Tetragonal BaAl2PtAu from first principles

BaAl2PtAu was modelled from BaMg2PtAu (I4mm) by replacing Mg by Al.

Structure relaxed by r2SCAN in our DFT code. Relaxed separately: the hybrid HSE06 (our DFT code).

Computing times, on virtual CPUs of a shared AMD EPYC server
Method | k-points | One run
r2SCAN (our DFT code) | 9×9×9 | 66 s on 1 CPU
r2SCAN+SOC (our DFT code) | 9×9×9 | 2.2 min on 1 CPU
rMS-RPBEl (VASP) | 9×9×9 | not given
HSE06 (our DFT code) | 7×7×7 | 94 s on 4 CPUs
One run is the wall time to compute the 5-atom cell from scratch, at fixed geometry with those k-points, plus any analysis of its bands, orbitals and charges, which differs between methods.

The plasma energy is the unscreened one, from the bands' slopes on the Fermi surface, which was sampled on a fine grid of its own, and not on the k-mesh. It is not the plasmon's energy, which is shifted by transitions between bands. Among metals that have been measured, Drude fits to optical data mostly come within 10% of such values for simple and noble metals. They are up to about 40% lower for transition metals and their compounds, and lower still for strongly correlated ones. The mean over directions is a root mean square, and can be far from the value in any one direction: here the values in the basal plane and along c differ by a factor of up to 1.9. Spin-orbit coupling can matter with Au and Pt: in tests on metals with 5d elements, it lowered the plasma energy by 5% typically and 17% at most. The resistivity is only the part that phonons cause in a perfect, ordered crystal, by the Boltzmann equation with harmonic phonons and no thermal expansion. In tests, half of 74 compounds measured 1.1 to 2 times r2SCAN's value, or 1.2 to 2.1 times PBEsol's, in part from their defects. A quarter measured more, carbides often several times as much, and a few about a third less than was computed. Spin-orbit coupling is left out, and can matter with Au or Pt: in tests with Ta, W, Re, Ir and Pt, leaving it out put the resistivity 4 to 36% low. The mean over directions is the inverse of the mean conductivity, and is near a polycrystal's value. HSE06 tends to make a metal's bands too wide and its moments too large, so a GGA is often nearer to measurement.

The crystal is tetragonal, I4mm (No. 107), with a = 4.359 Å, c = 11.855 Å. Its sites are Al 4b (0, 1/2, 0.2589); Ba 2a (0, 0, 0.0043); Pt 2a (0, 0, 0.3626); Au 2a (0, 0, 0.6357).

Formation energy (eV/atom): r2SCAN gives −0.829, HSE06 gives −0.805
Volume per atom (Å³): r2SCAN gives 22.52, HSE06 gives 22.60
Resistivity from phonons at 300 K (mean over directions), in μΩ cm: r2SCAN gives 29.7
Drude plasma energy (mean over directions), in eV: r2SCAN gives 5.24

It has no band gap in r2SCAN. It has none in HSE06 either.

At 0 K, r2SCAN finds no imaginary vibration in a supercell of 135 atoms.